Relaxed structures: TaS2

In TaS2, one S atom in 16 (site 4 of 4) was replaced by P, Se or Br. All runs used one cell of 24 atoms, in which the atoms and the lattice relaxed.

P substituting for S (site 4 of 4) in TaS2 (R3m), 1 in 16, relaxed in r2SCAN+rVV10:
{"group": "R3m", "cell": {"a": 6.7, "c": 35.66}, "sites": [["P", "3a", 0, 0, 0.8706], ["S", "3a", 0, 0, 0.1267], ["S", "3a", 0, 0, 0.7079], ["S", "3a", 0, 0, 0.9606], ["S", "9b", 0.0007, 0.5004, 0.9587], ["S", "9b", 0.0015, 0.5008, 0.873], ["S", "9b", 0.1671, 0.3342, 0.0414], ["S", "9b", 0.1677, 0.3353, 0.4603], ["Ta", "3a", 0, 0, 0.4178], ["Ta", "3a", 0, 0, 0.5826], ["Ta", "9b", 0.0115, 0.5057, 0.5819], ["Ta", "9b", 0.1667, 0.3334, 0.7507]]}

P substituting for S (site 4 of 4) in TaS2 (R3m), 1 in 16, relaxed in rVV10:
{"group": "R3m", "cell": {"a": 6.774, "c": 35.791}, "sites": [["P", "3a", 0, 0, 0.1294], ["S", "3a", 0, 0, 0.0391], ["S", "3a", 0, 0, 0.2927], ["S", "3a", 0, 0, 0.8729], ["S", "9b", 0.0008, 0.5004, 0.2926], ["S", "9b", 0.002, 0.501, 0.8726], ["S", "9b", 0.1668, 0.3337, 0.3739], ["S", "9b", 0.1673, 0.3345, 0.4608], ["Ta", "3a", 0, 0, 0.4173], ["Ta", "3a", 0, 0, 0.5823], ["Ta", "9b", 0.0001, 0.5001, 0.5828], ["Ta", "9b", 0.1713, 0.3426, 0.7514]]}

Se substituting for S (site 4 of 4) in TaS2 (R3m), 1 in 16, relaxed in r2SCAN+rVV10:
{"group": "R3m", "cell": {"a": 6.708, "c": 36.174}, "sites": [["S", "3a", 0, 0, 0.1254], ["S", "3a", 0, 0, 0.7078], ["S", "3a", 0, 0, 0.9574], ["S", "9b", 0.0005, 0.5003, 0.1252], ["S", "9b", 0.0007, 0.5003, 0.7076], ["S", "9b", 0.1682, 0.3363, 0.2074], ["S", "9b", 0.1685, 0.337, 0.2936], ["Se", "3a", 0, 0, 0.8713], ["Ta", "3a", 0, 0, 0.4162], ["Ta", "3a", 0, 0, 0.5838], ["Ta", "9b", 0.0001, 0.5, 0.4166], ["Ta", "9b", 0.1743, 0.3485, 0.917]]}

Se substituting for S (site 4 of 4) in TaS2 (R3m), 1 in 16, relaxed in rVV10:
{"group": "R3m", "cell": {"a": 6.787, "c": 36.206}, "sites": [["S", "3a", 0, 0, 0.0421], ["S", "3a", 0, 0, 0.2926], ["S", "3a", 0, 0, 0.8739], ["S", "9b", 0.0026, 0.5013, 0.1265], ["S", "9b", 0.0035, 0.5017, 0.0393], ["S", "9b", 0.167, 0.334, 0.2075], ["S", "9b", 0.167, 0.3341, 0.6262], ["Se", "3a", 0, 0, 0.1297], ["Ta", "3a", 0, 0, 0.4163], ["Ta", "3a", 0, 0, 0.5838], ["Ta", "9b", 0, 0.5, 0.5833], ["Ta", "9b", 0.0144, 0.5072, 0.4164]]}

Br substituting for S (site 4 of 4) in TaS2 (R3m), 1 in 16, relaxed in r2SCAN+rVV10:
{"group": "R3m", "cell": {"a": 6.698, "c": 36.576}, "sites": [["Br", "3a", 0, 0, 0.13], ["S", "3a", 0, 0, 0.0436], ["S", "3a", 0, 0, 0.2923], ["S", "3a", 0, 0, 0.8754], ["S", "9b", 0.0018, 0.5009, 0.0392], ["S", "9b", 0.0026, 0.5013, 0.1248], ["S", "9b", 0.1671, 0.3343, 0.6259], ["S", "9b", 0.1673, 0.3347, 0.2091], ["Ta", "3a", 0, 0, 0.4153], ["Ta", "3a", 0, 0, 0.5845], ["Ta", "9b", 0.0004, 0.5002, 0.584], ["Ta", "9b", 0.0197, 0.5099, 0.4153]]}

Br substituting for S (site 4 of 4) in TaS2 (R3m), 1 in 16, relaxed in rVV10:
{"group": "R3m", "cell": {"a": 6.779, "c": 36.556}, "sites": [["Br", "3a", 0, 0, 0.8691], ["S", "3a", 0, 0, 0.1253], ["S", "3a", 0, 0, 0.7072], ["S", "3a", 0, 0, 0.9568], ["S", "9b", 0.0011, 0.5006, 0.7069], ["S", "9b", 0.0017, 0.5008, 0.1248], ["S", "9b", 0.1676, 0.3352, 0.2948], ["S", "9b", 0.168, 0.336, 0.2079], ["Ta", "3a", 0, 0, 0.4155], ["Ta", "3a", 0, 0, 0.5847], ["Ta", "9b", 0.1669, 0.3338, 0.7495], ["Ta", "9b", 0.1767, 0.3534, 0.918]]}
